Relaxed structures: YNbO4

Films of YNbO4 with (110) faces were cut to different thicknesses. Each has the bulk's composition, and bare surfaces. The in-plane lattice was held at the bulk's, and all atoms relaxed.

The (110) surface of YNbO4 (C2/c), 4.8 Å film, relaxed in PBE (VASP):
12
Lattice="5.1276 -0.0001 0 -2.3876 6.1474 0 0 0 16.5614" pbc="T T F"
O 2.637 3.281 6.227
O 0.709 0.924 6.331
Y -1.176 5.026 6.814
Nb 1.686 2.173 7.325
O 2.9 0.19 7.502
O 0.181 3.333 7.838
O 2.912 5.105 8.724
O 2.58 2.101 9.059
Nb 3.794 0.118 9.236
Y -0.859 3.412 9.748
O -0.357 1.367 10.23
O 0.456 5.157 10.335

The (110) surface of YNbO4 (C2/c), 9.6 Å film, relaxed in PBE (VASP):
24
Lattice="5.1276 -0.0001 0 -2.3876 6.1474 0 0 0 21.3489" pbc="T T F"
O 2.494 3.18 6.316
Y -1.187 4.92 6.832
O 0.394 0.857 6.925
O 2.876 0.281 7.226
Nb 1.533 2.237 7.572
O 0.156 3.53 7.929
O 2.809 4.864 8.627
Nb 3.955 0.16 8.778
O 2.588 2.073 9.201
O -0.056 1.399 9.716
O 0.344 5.58 9.969
Y -0.896 3.551 10.089
Y 1.601 1.031 11.26
O 3.101 5.15 11.38
O 0.761 3.183 11.632
O 3.245 2.509 12.148
Nb 1.878 4.422 12.571
O 0.636 5.865 12.722
O 0.549 1.052 13.419
Nb -0.828 2.345 13.777
O 2.956 4.301 14.123
O 0.311 3.725 14.424
Y -0.495 5.81 14.517
O 3.339 1.402 15.033

The (110) surface of YNbO4 (C2/c), 14.4 Å film, relaxed in PBE (VASP):
36
Lattice="5.1276 -0.0001 0 -2.3876 6.1474 0 0 0 26.1363" pbc="T T F"
O 2.5 3.183 6.307
Y -1.187 4.925 6.814
O 0.416 0.867 6.889
O 2.893 0.263 7.239
Nb 1.529 2.246 7.561
O 0.157 3.539 7.917
O 2.816 4.875 8.614
Nb 3.955 0.163 8.795
O 2.593 2.067 9.183
O -0.036 1.413 9.699
O 0.364 5.577 10.013
Y -0.921 3.555 10.07
Y 1.605 1.014 11.279
O 3.046 5.16 11.338
O 0.691 3.207 11.721
O 3.247 2.529 12.012
Nb 1.815 4.524 12.566
O 0.586 5.895 12.827
O 0.472 0.978 13.309
Nb -0.757 2.35 13.57
O 2.939 4.344 14.125
O 0.366 3.667 14.415
O 3.139 1.714 14.798
Y -0.548 5.859 14.858
O 0.693 1.296 16.123
Y 1.979 3.319 16.066
O 1.093 5.461 16.437
O -1.535 4.806 16.953
Nb 4.618 0.563 17.341
O 3.37 1.999 17.523
O 0.901 3.334 18.219
Nb -0.471 4.628 18.575
O 0.552 0.463 18.897
O 0.642 6.006 19.248
Y 2.245 1.949 19.322
O 3.686 3.69 19.829
